Computed properties of In3SnPb2Sb3 (R3)

In3SnPb2Sb3 was derived from InSnSb (P3m1) by replacing 66.7% of the Sn by Pb in an ordered pattern.

Our DFT code relaxed the cell in r2SCAN, with our DFT code's soft PAW datasets, plane waves to 500 eV, Gaussian smearing of 0.1 eV. A copy was also relaxed with the hybrid HSE06 (our DFT code) and PBEsol (our DFT code).

Computing times, on virtual CPUs of a shared AMD EPYC server
Method | k-points | One run
r2SCAN (our DFT code) | 5×5×5 | 96 s on 1 CPU
PBEsol (our DFT code) | 5×5×5 | 52 s on 1 CPU
revTPSS (VASP) | 5×5×5 | not given
HSE06 (our DFT code) | 5×5×5 | 86 s on 6 CPUs
One run is the wall time to compute the 9-atom cell from scratch, at fixed geometry with those k-points, plus any analysis of its bands, orbitals and charges, which differs between methods.

HSE06 tends to make a metal's bands too wide and its moments too large, so a GGA is often nearer to measurement. The density of states is a broadened average over interpolated bands, and can be 20% or more from the value at the Fermi level itself.

Property | r2SCAN | HSE06 | PBEsol
Formation energy (eV/atom) | −0.035 | 0.004 | 0.009
Volume per atom (Å³) | 30.41 | 30.43 | 29.26
Bulk modulus (GPa) | n/a | 31 | 41
Density of states within 0.4 eV of E_F (states/eV per atom) | 0.38 | 0.34 | 0.41

It has no band gap in r2SCAN. It has none in HSE06 either.

At 0 K, r2SCAN finds no imaginary vibration at the zone centre, though the machine-learned potential MACE-MPA-0 finds a vibration that is very soft or unstable. Its r2SCAN energy of mixing from InSnSb and InPbSb in the P3m1 structure is +4 meV/atom.

The crystal is trigonal (R3). Its primitive cell in JSON:
{"lattice_angstrom": [[-5.4854, 4.3824, 0.0], [-5.4854, -2.1912, -3.7953], [-5.4854, -2.1912, 3.7953]], "species": ["In", "In", "In", "Pb", "Pb", "Sn", "Sb", "Sb", "Sb"], "fractional": [[0.6511, 0.6578, 0.6763], [0.0096, 0.9844, 0.9912], [0.3245, 0.3429, 0.3177], [0.121, 0.4543, 0.7877], [0.7845, 0.1178, 0.4511], [0.4551, 0.7884, 0.1217], [0.2341, 0.8982, 0.5487], [0.5649, 0.2154, 0.9007], [0.8821, 0.5674, 0.2316]]}